Relaxed structures: Bi2Sb2Se3Te3

The Sb and Bi atoms of Bi2Sb2Se3Te3 were arranged in different patterns on the sites that they share. All patterns used one cell of 20 atoms with 8 of these sites, and the atoms and the lattice relaxed.

Bi2Sb2Se3Te3 (R-3m), R-3m order with 0% unlike pairs, relaxed in r2SCAN+D3(BJ) (VASP):
{"group": "R-3m", "cell": {"a": 4.213, "c": 60.165}, "sites": [["Bi", "6c", 0, 0, 0.2981], ["Sb", "6c", 0, 0, 0.1961], ["Se", "3b", 0, 0, 0.5], ["Se", "6c", 0, 0, 0.3939], ["Te", "3a", 0, 0, 0], ["Te", "6c", 0, 0, 0.1086]]}

Bi2Sb2Se3Te3 (R-3m), R-3m order with 0% unlike pairs, relaxed in rev-vdW-DF2 (VASP):
{"group": "R-3m", "cell": {"a": 4.246, "c": 59.074}, "sites": [["Bi", "6c", 0, 0, 0.2973], ["Sb", "6c", 0, 0, 0.1968], ["Se", "3b", 0, 0, 0.5], ["Se", "6c", 0, 0, 0.3955], ["Te", "3a", 0, 0, 0], ["Te", "6c", 0, 0, 0.107]]}

Bi2Sb2Se3Te3 (R3m), R3m order with 20% unlike pairs, relaxed in r2SCAN+D3(BJ) (VASP):
{"group": "R3m", "cell": {"a": 4.211, "c": 60.144}, "sites": [["Bi", "3a", 0, 0, 0.2991], ["Bi", "3a", 0, 0, 0.8029], ["Sb", "3a", 0, 0, 0.1972], ["Sb", "3a", 0, 0, 0.7012], ["Se", "3a", 0, 0, 0.3919], ["Se", "3a", 0, 0, 0.5009], ["Se", "3a", 0, 0, 0.607], ["Te", "3a", 0, 0, 0.0012], ["Te", "3a", 0, 0, 0.1063], ["Te", "3a", 0, 0, 0.8924]]}

Bi2Sb2Se3Te3 (R3m), R3m order with 20% unlike pairs, relaxed in rev-vdW-DF2 (VASP):
{"group": "R3m", "cell": {"a": 4.245, "c": 59.044}, "sites": [["Bi", "3a", 0, 0, 0.1978], ["Bi", "3a", 0, 0, 0.7016], ["Sb", "3a", 0, 0, 0.298], ["Sb", "3a", 0, 0, 0.8022], ["Se", "3a", 0, 0, 0.3946], ["Se", "3a", 0, 0, 0.4992], ["Se", "3a", 0, 0, 0.6063], ["Te", "3a", 0, 0, 0.1061], ["Te", "3a", 0, 0, 0.8953], ["Te", "3a", 0, 0, 0.9988]]}

Bi2Sb2Se3Te3 (R-3m), R-3m order with 20% unlike pairs, relaxed in rev-vdW-DF2 (VASP):
{"group": "R-3m", "cell": {"a": 4.245, "c": 118.119}, "sites": [["Bi", "6c", 0, 0, 0.3513], ["Bi", "6c", 0, 0, 0.4025], ["Sb", "6c", 0, 0, 0.1003], ["Sb", "6c", 0, 0, 0.1496], ["Se", "6c", 0, 0, 0.1963], ["Se", "6c", 0, 0, 0.2482], ["Se", "6c", 0, 0, 0.3022], ["Te", "3a", 0, 0, 0], ["Te", "3b", 0, 0, 0.5], ["Te", "6c", 0, 0, 0.0537], ["Te", "6c", 0, 0, 0.4483]]}

Bi2Sb2Se3Te3 (R3m), R3m order with 0% unlike pairs, relaxed in r2SCAN+D3(BJ) (VASP):
{"group": "R3m", "cell": {"a": 4.21, "c": 120.291}, "sites": [["Bi", "3a", 0, 0, 0.3519], ["Bi", "3a", 0, 0, 0.5981], ["Bi", "3a", 0, 0, 0.6499], ["Bi", "3a", 0, 0, 0.9], ["Sb", "3a", 0, 0, 0.099], ["Sb", "3a", 0, 0, 0.1491], ["Sb", "3a", 0, 0, 0.4029], ["Sb", "3a", 0, 0, 0.8491], ["Se", "3a", 0, 0, 0.1946], ["Se", "3a", 0, 0, 0.2491], ["Se", "3a", 0, 0, 0.304], ["Se", "3a", 0, 0, 0.6979], ["Se", "3a", 0, 0, 0.751], ["Se", "3a", 0, 0, 0.8036], ["Te", "3a", 0, 0, 0.0009], ["Te", "3a", 0, 0, 0.0552], ["Te", "3a", 0, 0, 0.4467], ["Te", "3a", 0, 0, 0.4991], ["Te", "3a", 0, 0, 0.5517], ["Te", "3a", 0, 0, 0.9464]]}

Bi2Sb2Se3Te3 (R3m), R3m order with 0% unlike pairs, relaxed in rev-vdW-DF2 (VASP):
{"group": "R3m", "cell": {"a": 4.244, "c": 118.114}, "sites": [["Bi", "3a", 0, 0, 0.3522], ["Bi", "3a", 0, 0, 0.5984], ["Bi", "3a", 0, 0, 0.6495], ["Bi", "3a", 0, 0, 0.8997], ["Sb", "3a", 0, 0, 0.0994], ["Sb", "3a", 0, 0, 0.1487], ["Sb", "3a", 0, 0, 0.4025], ["Sb", "3a", 0, 0, 0.8496], ["Se", "3a", 0, 0, 0.1955], ["Se", "3a", 0, 0, 0.2491], ["Se", "3a", 0, 0, 0.3031], ["Se", "3a", 0, 0, 0.6987], ["Se", "3a", 0, 0, 0.7509], ["Se", "3a", 0, 0, 0.8028], ["Te", "3a", 0, 0, 0.0009], ["Te", "3a", 0, 0, 0.0544], ["Te", "3a", 0, 0, 0.4475], ["Te", "3a", 0, 0, 0.4991], ["Te", "3a", 0, 0, 0.551], ["Te", "3a", 0, 0, 0.9471]]}
